Relaxed structures: MgAgSb

In MgAgSb, a fraction x of the Sb atoms was replaced by As. Every composition used one cell of 12 atoms with 4 of these sites, and the atoms and the lattice relaxed.

MgAgSb (F-43m), relaxed in PBEsol (VASP):
{"group": "F-43m", "cell": {"a": 6.47}, "sites": [["Ag", "4d", 0.25, 0.25, 0.75], ["Mg", "4b", 0, 0, 0.5], ["Sb", "4a", 0, 0, 0]]}

MgAgSb (F-43m), relaxed in LDA (Quantum ESPRESSO):
{"group": "F-43m", "cell": {"a": 6.401}, "sites": [["Ag", "4d", 0.25, 0.25, 0.75], ["Mg", "4b", 0, 0, 0.5], ["Sb", "4a", 0, 0, 0]]}

Mg4Ag4Sb3As (P-43m), relaxed in LDA (Quantum ESPRESSO):
{"group": "P-43m", "cell": {"a": 6.338}, "sites": [["Ag", "4e", 0.2445, 0.2445, 0.7555], ["As", "1a", 0, 0, 0], ["Mg", "1b", 0.5, 0.5, 0.5], ["Mg", "3d", 0, 0, 0.5], ["Sb", "3c", 0, 0.5, 0.5]]}

Mg2Ag2SbAs (P-4m2), relaxed in PBEsol (VASP):
{"group": "P-4m2", "cell": {"a": 4.488, "c": 6.323}, "sites": [["Ag", "2g", 0, 0.5, 0.2398], ["As", "1a", 0, 0, 0], ["Mg", "1b", 0.5, 0.5, 0], ["Mg", "1d", 0, 0, 0.5], ["Sb", "1c", 0.5, 0.5, 0.5]]}

MgAgAs (F-43m), relaxed in PBEsol (VASP):
{"group": "F-43m", "cell": {"a": 6.198}, "sites": [["Ag", "4d", 0.25, 0.25, 0.75], ["As", "4a", 0, 0, 0], ["Mg", "4b", 0, 0, 0.5]]}

MgAgAs (F-43m), relaxed in LDA (Quantum ESPRESSO):
{"group": "F-43m", "cell": {"a": 6.133}, "sites": [["Ag", "4d", 0.25, 0.25, 0.75], ["As", "4a", 0, 0, 0], ["Mg", "4b", 0, 0, 0.5]]}
